Computed properties of YSc2AlN4 (P2/m)

The starting structure is that of ScN (Fm-3m), with 1/4 of the Sc replaced by Al and 1/4 of the Sc replaced by Y in one ordered arrangement.

PBE: plane-wave DFT (VASP), gave the structure
G0W0@PBEsol: many-body GW (VASP), at the PBE geometry
PET-OMAD-S: machine-learned potential, relaxed for itself

Computing times, on virtual CPUs of a shared server
Method | k-points | One run
PBE (VASP) | 5×7×5 | 3 min on 1 CPU
LAK (VASP) | 5×7×5 | 13 min on 1 CPU
HSE03 (VASP) | 3×4×3 | 12 min on 4 CPUs
G0W0@PBEsol (VASP) | 2×4×2 | 11 min on 12 CPUs
PET-OMAD-S | n/a | under 1 s on 1 CPU
One run is the wall time to compute the 8-atom cell from scratch, at fixed geometry with those k-points, plus any analysis of its bands, orbitals and charges, which differs between methods.

The G0W0@PBEsol gap is rough, as its k-mesh is coarse.

The crystal is monoclinic (P2/m). Its primitive cell in POSCAR format:
YSc2AlN4
1.0
5.6005 0 -0.0199
0 3.2078 0
-1.8856 0 5.2318
N Al Sc Y
4 1 2 1
Direct
0.2375 0 0.7407
0.2603 0.5 0.2707
0.7397 0.5 0.7293
0.7625 0 0.2593
0.5 0 0.5
0 0 0
0 0.5 0.5
0.5 0.5 0

Y has 6 N at 2.32 to 2.34 Å; Sc has 6 N at 2.22 to 2.34 Å; Al has 6 N at 2.20 to 2.30 Å.

At 0 K, PET-OMAD-S finds it unstable, with imaginary vibration at the zone centre (down to 109i cm⁻¹).

Property | Method and value
Band gap (eV) | PBE gives 0.31, G0W0@PBEsol gives 1.05
Formation energy (eV/atom) | PBE gives −1.510, PET-OMAD-S gives −1.688
Volume per atom (Å³) | PBE gives 11.73, PET-OMAD-S gives 11.37
Bulk modulus (GPa) | PBE gives 187, PET-OMAD-S gives 192
Harmonic-mean electron mass (m_e) | PBE gives 0.217
Harmonic-mean hole mass (m_e) | PBE gives 0.32

In PBE the gap is direct; the valence edge is mainly N p; the conduction edge is mainly Sc d and Y d.